Relaxed structures: Ba5Ta4O15

In Ba5Ta4O15, a fraction x of the Ta atoms was replaced by Nb. Every composition used one cell of 24 atoms with 4 of these sites, and the atoms and the lattice relaxed.

Ba5Ta4O15 (P-3m1), relaxed in r2SCAN (VASP):
{"group": "P-3m1", "cell": {"a": 5.805, "c": 11.854}, "sites": [["Ba", "1a", 0, 0, 0], ["Ba", "2d", "1/3", "2/3", 0.2118], ["Ba", "2d", "1/3", "2/3", 0.5676], ["O", "3e", 0, 0.5, 0], ["O", "6i", 0.1636, 0.3273, 0.3862], ["O", "6i", 0.1687, 0.3375, 0.8092], ["Ta", "2c", 0, 0, 0.3137], ["Ta", "2d", "1/3", "2/3", 0.8963]]}

Ba5Ta3NbO15 (P3m1), relaxed in PBEsol (VASP):
{"group": "P3m1", "cell": {"a": 5.768, "c": 11.748}, "sites": [["Ba", "1a", 0, 0, 0.0007], ["Ba", "1b", "1/3", "2/3", 0.212], ["Ba", "1b", "1/3", "2/3", 0.5697], ["Ba", "1c", "2/3", "1/3", 0.4324], ["Ba", "1c", "2/3", "1/3", 0.7872], ["Nb", "1a", 0, 0, 0.3167], ["O", "3d", 0.0005, 0.5003, 0.9995], ["O", "3d", 0.1648, 0.3295, 0.3875], ["O", "3d", 0.1677, 0.3354, 0.8077], ["O", "3d", 0.33, 0.165, 0.6119], ["O", "3d", 0.3363, 0.1682, 0.1916], ["Ta", "1a", 0, 0, 0.6858], ["Ta", "1b", "1/3", "2/3", 0.8963], ["Ta", "1c", "2/3", "1/3", 0.1045]]}

Ba5Ta2Nb2O15 (P3m1), relaxed in PBEsol (VASP):
{"group": "P3m1", "cell": {"a": 5.766, "c": 11.741}, "sites": [["Ba", "1a", 0, 0, 0.001], ["Ba", "1b", "1/3", "2/3", 0.2113], ["Ba", "1b", "1/3", "2/3", 0.5692], ["Ba", "1c", "2/3", "1/3", 0.4317], ["Ba", "1c", "2/3", "1/3", 0.7882], ["Nb", "1a", 0, 0, 0.3167], ["Nb", "1b", "1/3", "2/3", 0.8955], ["O", "3d", 0.1648, 0.3296, 0.3877], ["O", "3d", 0.168, 0.3359, 0.8079], ["O", "3d", 0.3304, 0.1652, 0.6121], ["O", "3d", 0.3361, 0.1681, 0.1917], ["O", "3d", 0.5, 0.0001, 0.9994], ["Ta", "1a", 0, 0, 0.6855], ["Ta", "1c", "2/3", "1/3", 0.1043]]}

Ba5TaNb3O15 (P3m1), relaxed in PBEsol (VASP):
{"group": "P3m1", "cell": {"a": 5.768, "c": 11.723}, "sites": [["Ba", "1a", 0, 0, 0.9996], ["Ba", "1b", "1/3", "2/3", 0.2106], ["Ba", "1b", "1/3", "2/3", 0.5712], ["Ba", "1c", "2/3", "1/3", 0.4305], ["Ba", "1c", "2/3", "1/3", 0.7891], ["Nb", "1a", 0, 0, 0.3172], ["Nb", "1a", 0, 0, 0.6832], ["Nb", "1c", "2/3", "1/3", 0.1054], ["O", "3d", 0.0007, 0.5004, 0], ["O", "3d", 0.1649, 0.3297, 0.388], ["O", "3d", 0.1682, 0.3364, 0.8073], ["O", "3d", 0.3295, 0.1647, 0.6116], ["O", "3d", 0.3372, 0.1686, 0.1922], ["Ta", "1b", "1/3", "2/3", 0.8958]]}

Ba5Nb4O15 (P-3m1), relaxed in r2SCAN (VASP):
{"group": "P-3m1", "cell": {"a": 5.811, "c": 11.817}, "sites": [["Ba", "1a", 0, 0, 0], ["Ba", "2d", "1/3", "2/3", 0.2086], ["Ba", "2d", "1/3", "2/3", 0.5706], ["Nb", "2c", 0, 0, 0.3168], ["Nb", "2d", "1/3", "2/3", 0.8949], ["O", "3e", 0, 0.5, 0], ["O", "6i", 0.1635, 0.327, 0.3872], ["O", "6i", 0.1696, 0.3392, 0.8081]]}
